Relaxed structures: AuAg4In

Films of AuAg4In with (100) faces were cut to different thicknesses. Each has the bulk's composition, and bare surfaces. Indices refer to the conventional cell of the ordered crystal (Cmmm). On the tetragonal axes of the simpler crystal in which In and Au aren't told apart, (100) is of the type {110}. The in-plane lattice was held at the bulk's, and all atoms relaxed.

AuAg4In (Cmmm), relaxed in r2SCAN+SOC:
{"group": "Cmmm", "cell": {"a": 4.109, "b": 12.675, "c": 4.135}, "sites": [["Ag", "4i", 0, 0.3299, 0], ["Ag", "4j", 0, 0.1684, 0.5], ["Au", "2a", 0, 0, 0], ["In", "2c", 0, 0.5, 0.5]]}

The (100) surface of AuAg4In (Cmmm), 4.1 Å film, relaxed in r2SCAN:
12
Lattice="4.1445 0 0 0 12.6763 0 0 0 15.0449" pbc="T T F"
In 2.072 0 6.159
Ag 0 2.281 6.442
Ag 0 10.396 6.442
Ag 2.072 4.348 6.675
Ag 2.072 8.328 6.675
Au 0 6.338 6.876
Au 0 0 8.169
Ag 2.072 1.99 8.37
Ag 2.072 10.686 8.37
Ag 0 4.058 8.603
Ag 0 8.619 8.603
In 2.072 6.338 8.886

The (100) surface of AuAg4In (Cmmm), 4.1 Å film, relaxed in PBEsol:
12
Lattice="4.1128 0 0 0 12.4264 0 0 0 15.0449" pbc="T T F"
In 2.056 0 6.217
Ag 0 2.209 6.466
Ag 0 10.218 6.466
Ag 2.056 4.245 6.648
Ag 2.056 8.181 6.648
Au 0 6.213 6.799
Au 0 0 8.246
Ag 2.056 1.968 8.397
Ag 2.056 10.459 8.397
Ag 0 4.005 8.579
Ag 0 8.422 8.579
In 2.056 6.213 8.828

The (100) surface of AuAg4In (Cmmm), 4.1 Å film, relaxed in r2SCAN+SOC:
12
Lattice="4.1357 0 0 0 12.6745 0 0 0 15.0449" pbc="T T F"
In 2.068 0 6.151
Ag 0 2.288 6.438
Ag 0 10.386 6.438
Ag 2.068 4.356 6.677
Ag 2.068 8.319 6.677
Au 0 6.337 6.903
Au 0 0 8.142
Ag 2.068 1.981 8.368
Ag 2.068 10.693 8.368
Ag 0 4.049 8.607
Ag 0 8.625 8.607
In 2.068 6.337 8.894

The (100) surface of AuAg4In (Cmmm), 6.1 Å film, relaxed in r2SCAN:
18
Lattice="4.1445 0 0 0 12.6763 0 0 0 17.0899" pbc="T T F"
In 2.072 0 6.438
Ag 0 2.155 6.543
Ag 2.072 4.243 6.533
Ag 2.072 8.434 6.533
Ag 0 10.522 6.543
Au 0 6.338 6.6
Au 0 0 8.545
Ag 2.072 2.131 8.545
Ag 0 4.145 8.545
In 2.072 6.338 8.545
Ag 0 8.531 8.545
Ag 2.072 10.545 8.545
Ag 0 2.155 10.547
Au 0 6.338 10.489
Ag 0 10.522 10.547
Ag 2.072 4.243 10.556
Ag 2.072 8.434 10.556
In 2.072 0 10.652

The (100) surface of AuAg4In (Cmmm), 6.1 Å film, relaxed in PBEsol:
18
Lattice="4.1128 0 0 0 12.4264 0 0 0 17.0899" pbc="T T F"
In 2.056 0 6.444
Ag 2.056 4.17 6.539
Ag 2.056 8.257 6.539
Ag 0 2.114 6.565
Au 0 6.213 6.6
Ag 0 10.313 6.565
Au 0 0 8.545
Ag 2.056 2.093 8.545
Ag 0 4.08 8.545
In 2.056 6.213 8.545
Ag 0 8.346 8.545
Ag 2.056 10.333 8.545
Ag 0 2.114 10.525
Au 0 6.213 10.49
Ag 0 10.313 10.525
In 2.056 0 10.646
Ag 2.056 4.17 10.55
Ag 2.056 8.257 10.55

The (100) surface of AuAg4In (Cmmm), 6.1 Å film, relaxed in r2SCAN+SOC:
18
Lattice="4.1357 0 0 0 12.6745 0 0 0 17.0899" pbc="T T F"
In 2.068 0 6.447
Ag 0 2.156 6.548
Ag 2.068 4.252 6.528
Ag 2.068 8.422 6.528
Ag 0 10.519 6.548
Au 0 6.337 6.613
Au 0 0 8.545
Ag 2.068 2.136 8.545
Ag 0 4.149 8.545
In 2.068 6.337 8.545
Ag 0 8.526 8.545
Ag 2.068 10.539 8.545
Ag 0 2.156 10.542
Au 0 6.337 10.477
Ag 0 10.519 10.542
In 2.068 0 10.643
Ag 2.068 4.252 10.562
Ag 2.068 8.422 10.562

The (100) surface of AuAg4In (Cmmm), 8.2 Å film, relaxed in r2SCAN+SOC:
24
Lattice="4.1357 0 0 0 12.6745 0 0 0 19.1348" pbc="T T F"
In 2.068 0 6.31
Ag 0 2.161 6.514
Ag 2.068 4.256 6.509
Ag 2.068 8.418 6.509
Ag 0 10.513 6.514
Au 0 6.337 6.658
Au 0 0 8.485
Ag 2.068 2.142 8.504
Ag 2.068 10.533 8.504
Ag 0 4.162 8.559
In 2.068 6.337 8.603
Ag 0 8.513 8.559
In 2.068 0 10.531
Ag 0 2.175 10.576
Ag 2.068 4.196 10.631
Au 0 6.337 10.65
Ag 2.068 8.479 10.631
Ag 0 10.499 10.576
Au 0 0 12.477
Ag 2.068 2.081 12.625
Ag 0 4.176 12.621
Ag 0 8.499 12.621
Ag 2.068 10.594 12.625
In 2.068 6.337 12.825
